Relaxed structures: Mg4S3Te

In Mg4S3Te at 4 GPa, every Mg atom was replaced by Cd or Hg. Each began in the structure of Mg4S3Te, and the atoms and the lattice relaxed at 4 GPa within its symmetry.

Hg4S3Te (Cm), at 4 GPa, relaxed in PBE (VASP):
{"group": "Cm", "cell": {"a": 15.208, "b": 4.267, "c": 7.086, "beta": 114.11}, "sites": [["Hg", "2a", 0.0398, 0.5, 0.875], ["Hg", "2a", 0.2117, 0.5, 0.4174], ["Hg", "2a", 0.2809, 0, 0.92], ["Hg", "2a", 0.4713, 0.5, 0.3563], ["S", "2a", 0.0365, 0.5, 0.2271], ["S", "2a", 0.0816, 0, 0.7355], ["S", "2a", 0.2953, 0.5, 0.1253], ["Te", "2a", 0.3329, 0, 0.5935]]}
